Ti2ZnPb (P4/mmm)

Ti2ZnPb was modelled from Ti2ZnGa (P4/mmm) by replacing Ga by Pb.

The geometry is from r2SCAN (our DFT code, 500 eV cutoff) under symmetry constraints. Values from the hybrid HSE06 (our DFT code), PBEsol (our DFT code) and the machine-learned potential PET-MAD-S 1.6 follow a separate relaxation.

Computing times, on virtual CPUs of a shared Intel Xeon server
Method | k-points | One run
r2SCAN (our DFT code) | 10×10×10 | 85 s on 1 CPU
r2SCAN (GPAW) | 10×10×10 | not given
PBEsol (our DFT code) | 10×10×10 | 57 s on 1 CPU
MS-B86bl (VASP) | 10×10×10 | not given
r2SCAN+rVV10 (our DFT code) | 10×10×10 | 52 s on 1 CPU
HSE06 (our DFT code) | 8×8×8 | 53 s on 4 CPUs
HSEsol (our DFT code) | 8×8×8 | 52 s on 4 CPUs
PET-MAD-S 1.6 | n/a | under 1 s on 1 CPU
PBEsol+DMFT (w2dynamics) | 14×14×12 | not given
One run is the wall time to compute the 4-atom cell from scratch, at fixed geometry with those k-points, plus any analysis of its bands, orbitals and charges, which differs between methods. DMFT's k-points and times are for primitive cells, which can have fewer atoms, and one run covers its bands and all the iterations of its loop.

The Fermi velocity is from interpolated bands, which at times puts it 10 to 20% too low. HSE06 tends to make a metal's bands too wide and its moments too large, so a GGA is often nearer to measurement. The density of states is a broadened average over interpolated bands, and can be 20% or more from the value at the Fermi level itself.

{"space_group": "P4/mmm (No. 123)", "abc_angstrom": [4.104, 4.104, 4.208], "angles": [90, 90, 90], "sites": [["Ti", "2e", 0, 0.5, 0.5], ["Zn", "1a", 0, 0, 0], ["Pb", "1c", 0.5, 0.5, 0]]}

At 0 K, r2SCAN finds no imaginary vibration at the zone centre.

Property | r2SCAN | HSE06 | PBEsol | PET-MAD-S 1.6
Formation energy (eV/atom) | −0.135 | −0.119 | −0.115 | −0.132
Volume per atom (Å³) | 17.72 | 17.74 | 17.28 | 17.88
Bulk modulus (GPa) | n/a | 109 | 111 | 99
Density of states at E_F (states/eV per atom) | 0.70 | 0.47 | 0.79 | n/a
Shear modulus (GPa) | n/a | 67 | 61 | 46
Debye temperature from elasticity (K) | n/a | 354 | 336 | 294
Highest phonon at Γ (cm⁻¹) | 276 | 282 | 278 | 263
Mean Fermi velocity (10⁵ m/s) | 3.9 | 5.5 | 3.6 | n/a

It has no band gap in r2SCAN, and the states at the Fermi level are mainly Ti d. It has none in HSE06 or HSEsol either. Dynamical mean-field theory (PBEsol+DMFT in w2dynamics; U = 3.7 eV and J = 0.57 eV on Ti d) describes the paramagnet at 600 K. Such results depend on U and J. The paramagnet is a Fermi liquid. It has a mass enhancement of 1.4 and no large unscreened d moment.